Computed properties of Li4HgGeO4 (C2/m)

The starting structure is that of Na2HgO2 (I4/mmm), with Na replaced by Li and half of the Hg replaced by Ge in one ordered arrangement.

How was it computed?
We optimised the atoms and lattice with plane-wave PBEsol in VASP, keeping the symmetry. For comparison we relaxed it with the machine-learned potential SevenNet-0.

Computing times, on virtual CPUs of a shared server
Method | k-points | One run
PBEsol (VASP) | 11×6×11 | 2.7 min on 2 CPUs
SCAN (VASP) | 11×6×11 | 2.4 min on 8 CPUs
SevenNet-0 | n/a | under 1 s on 1 CPU
One run is the wall time to compute the 10-atom cell from scratch, at fixed geometry with those k-points, plus any analysis of its bands, orbitals and charges, which differs between methods.

A machine-learned potential finds that this structure, once disturbed, distorts and gains at least 171 meV per atom. The density of states is a broadened average over interpolated bands, and can be 20% or more from the value at the Fermi level itself.

What does the calculation predict?
Method | Formation energy (eV/atom) | Volume per atom (Å³) | Bulk modulus (GPa) | Density of states at E_F (states/eV per atom)
PBEsol | −1.367 | 10.68 | n/a | 0.17
SevenNet-0 | −1.356 | 11.26 | 69 | n/a

It has no band gap in PBEsol.

What is known of its stability?
At 0 K, SevenNet-0 finds it unstable, with imaginary vibration at the zone centre (down to 96i cm⁻¹).

Where are the atoms?
The crystal is monoclinic (C2/m). Its primitive cell in fractional coordinates:
a, b, c = 2.937, 5.895, 6.514 Å; α, β, γ = 103.21°, 103.03°, 90°
Li 0.318 0.6511 0.6361
Li 0.6856 0.836 0.3713
Li 0.3144 0.164 0.6287
Li 0.682 0.3489 0.3639
O 0.1625 0.5845 0.3251
O 0.8522 0.9268 0.7045
O 0.1478 0.0732 0.2955
O 0.8375 0.4155 0.6749
Ge 0 0 0
Hg 0 0.5 0